Monoclinic Al5InP6 from first principles

Al5InP6 was modelled from InP (F-43m) by replacing 83.3% of the In by Al in an ordered pattern.

GPAW relaxed the cell in PBEsol, with GPAW's PBE PAW data sets, plane waves to 550 eV, Gaussian smearing of 0.02 eV. That geometry also served for the hybrid HSE06 (VASP). A copy was also relaxed with the machine-learned potential PET-OMAD-S+D3(BJ).

Computing times, on virtual CPUs of a shared server
Method | k-points | One run
PBEsol (GPAW) | 5×5×4 | 5.1 min on 2 CPUs
r2SCAN (VASP) | 5×5×4 | not given
HSE06 (VASP) | 3×3×2 | not given
PET-OMAD-S+D3(BJ) | n/a | under 1 s on 1 CPU
One run is the wall time to compute the 12-atom cell from scratch, at fixed geometry with those k-points, plus any analysis of its bands, orbitals and charges, which differs between methods.

The HSE06 k-mesh misses a band edge, which was reached by a step of 0.31 eV along the PBEsol bands. The formation energy's elemental references include orthorhombic P.

The crystal is monoclinic, Cm (No. 8), with a = 6.781 Å, b = 11.748 Å, c = 6.781 Å, β = 109.4°. Its sites are P 4b (0.465, 0.3241, 0.370), 4b (0.458, 0.1656, 0.873), 2a (0.440, 0, 0.369), 2a (0.963, 0, 0.894); Al 4b (0.333, 0.3307, 0.000), 4b (0.334, 0.1660, 0.500), 2a (0.333, 0, 0.999); In 2a (0.834, 0, 0.500).

Property | Method and value
Band gap (eV) | PBEsol gives 1.46, HSE06 gives 2.29
Formation energy (eV/atom) | PBEsol gives −0.516, PET-OMAD-S+D3(BJ) gives −0.449
Volume per atom (Å³) | PBEsol gives 21.23, PET-OMAD-S+D3(BJ) gives 20.66
Bulk modulus (GPa) | PET-OMAD-S+D3(BJ) gives 84
Harmonic-mean hole mass (m_e) | PBEsol gives 0.32

In PBEsol the gap is indirect; the valence edge is mainly P p; the conduction edge is mainly Al p and P s.

At 0 K, PBEsol in the program VASP finds no imaginary vibration at the zone centre.